Computed properties of LaGdB8C4 (I4/mmm)

LaGdB8C4 was built from LaB4C2 (P4/mmm; itself made from LaB6 by substitution) by replacing 50% of the La by Nd in an ordered pattern, then replacing Nd by Gd.

The geometry is from LDA (VASP, 520 eV cutoff) under symmetry constraints. Values from the machine-learned potential PET-OMat-S follow a separate relaxation.

Computing times, on virtual CPUs of a shared server
Method | k-points | One run
LDA (VASP) | 8×8×8 | 6.7 min on 8 CPUs
PET-OMat-S | n/a | under 1 s on 1 CPU
One run is the wall time to compute the 14-atom cell from scratch, at fixed geometry with those k-points, plus any analysis of its bands, orbitals and charges, which differs between methods.

The density of states is a broadened average over interpolated bands, and can be 20% or more from the value at the Fermi level itself. The formation energy's elemental references include diamond-cubic C. LDA: Without U the 4f levels lie too near the Fermi level. The spins were started parallel, and another order may lie lower.

The crystal is tetragonal (I4/mmm). Its primitive cell in extended XYZ format, in Å:
14
Lattice="0 4.1329 -3.6766 0 -4.1329 -3.6766 -4.1329 0 -3.6766" pbc="T T T"
B -0.803 -2.066 -5.515
B -0.803 2.066 -5.515
B -3.33 -2.066 -5.515
B -3.33 2.066 -5.515
B -2.066 -3.33 -5.515
B -2.066 0.803 -5.515
B -2.066 -0.803 -5.515
B -2.066 3.33 -5.515
C -2.066 -2.066 -4.402
C -2.066 2.066 -4.402
C -2.066 -2.066 -6.628
C -2.066 2.066 -6.628
Gd 0 0 0
La 0 0 -3.677

Formation energy (eV/atom): LDA gives 0.026, PET-OMat-S gives 0.002
Spin moment per atom (μB): LDA gives 0.48
Volume per atom (Å³): LDA gives 8.97, PET-OMat-S gives 9.32
Bulk modulus (GPa): PET-OMat-S gives 210
Density of states within 0.4 eV of E_F (states/eV per atom): LDA gives 0.35

It has no band gap in LDA.

At 0 K, PET-OMat-S finds it unstable, with imaginary vibration at the zone centre (down to 112i cm⁻¹). In LDA it is unstable against its elements.